Relaxed structures: VRu2Zn

One point defect at a time was put into VRu2Zn: Ru-on-Zn antisite; Ru vacancy. The perfect cell has 32 atoms. Its lattice was held, and the atoms relaxed.

VRu2Zn (Fm-3m), relaxed in r2SCAN+D3(BJ)-ATM:
{"group": "Fm-3m", "cell": {"a": 5.949}, "sites": [["Ru", "8c", 0.25, 0.25, 0.25], ["V", "4a", 0, 0, 0], ["Zn", "4b", 0, 0, 0.5]]}

A neutral Ru-on-Zn antisite in VRu2Zn (Fm-3m), 32-atom cell, spin-polarized, relaxed in r2SCAN:
{"group": "Fm-3m", "cell": {"a": 11.924}, "sites": [["Ru", "4b", 0, 0, 0.5], ["Ru", "32f", 0.1243, 0.1243, 0.3757], ["Ru", "32f", 0.126, 0.126, 0.126], ["V", "8c", 0.25, 0.25, 0.25], ["V", "24e", 0, 0, 0.2454], ["Zn", "4a", 0, 0, 0], ["Zn", "24d", 0, 0.25, 0.25]]}

A neutral Ru-on-Zn antisite in VRu2Zn (Fm-3m), 32-atom cell, spin-polarized, relaxed in PBEsol:
{"group": "Fm-3m", "cell": {"a": 11.87}, "sites": [["Ru", "4b", 0, 0, 0.5], ["Ru", "32f", 0.1246, 0.1246, 0.3754], ["Ru", "32f", 0.126, 0.126, 0.126], ["V", "8c", 0.25, 0.25, 0.25], ["V", "24e", 0, 0, 0.246], ["Zn", "4a", 0, 0, 0], ["Zn", "24d", 0, 0.25, 0.25]]}

A neutral Ru-on-Zn antisite in VRu2Zn (Fm-3m), 32-atom cell, spin-polarized, relaxed in r2SCAN+D3(BJ)-ATM:
{"group": "Fm-3m", "cell": {"a": 11.899}, "sites": [["Ru", "4b", 0, 0, 0.5], ["Ru", "32f", 0.1244, 0.1244, 0.3756], ["Ru", "32f", 0.126, 0.126, 0.126], ["V", "8c", 0.25, 0.25, 0.25], ["V", "24e", 0, 0, 0.2454], ["Zn", "4a", 0, 0, 0], ["Zn", "24d", 0, 0.25, 0.25]]}

A neutral Ru vacancy in VRu2Zn (Fm-3m), 32-atom cell, relaxed in r2SCAN:
{"group": "F-43m", "cell": {"a": 11.924}, "sites": [["Ru", "4b", 0, 0, 0.5], ["Ru", "4c", 0.25, 0.25, 0.25], ["Ru", "4d", 0.25, 0.25, 0.75], ["Ru", "24f", 0, 0, 0.2512], ["Ru", "24g", 0.0026, 0.25, 0.75], ["V", "16e", 0.1262, 0.1262, 0.1262], ["V", "16e", 0.1268, 0.1268, 0.6268], ["Zn", "16e", 0.1171, 0.1171, 0.8829], ["Zn", "16e", 0.1252, 0.1252, 0.3748]]}

A neutral Ru vacancy in VRu2Zn (Fm-3m), 32-atom cell, relaxed in PBEsol:
{"group": "F-43m", "cell": {"a": 11.87}, "sites": [["Ru", "4b", 0, 0, 0.5], ["Ru", "4c", 0.25, 0.25, 0.25], ["Ru", "4d", 0.25, 0.25, 0.75], ["Ru", "24f", 0, 0, 0.252], ["Ru", "24g", 0.0028, 0.25, 0.75], ["V", "16e", 0.1258, 0.1258, 0.1258], ["V", "16e", 0.127, 0.127, 0.627], ["Zn", "16e", 0.116, 0.116, 0.884], ["Zn", "16e", 0.1254, 0.1254, 0.3746]]}

A neutral Ru vacancy in VRu2Zn (Fm-3m), 32-atom cell, relaxed in r2SCAN+D3(BJ)-ATM:
{"group": "F-43m", "cell": {"a": 11.899}, "sites": [["Ru", "4b", 0, 0, 0.5], ["Ru", "4c", 0.25, 0.25, 0.25], ["Ru", "4d", 0.25, 0.25, 0.75], ["Ru", "24f", 0, 0, 0.2512], ["Ru", "24g", 0.0026, 0.25, 0.75], ["V", "16e", 0.1261, 0.1261, 0.1261], ["V", "16e", 0.1268, 0.1268, 0.6268], ["Zn", "16e", 0.117, 0.117, 0.883], ["Zn", "16e", 0.1252, 0.1252, 0.3748]]}
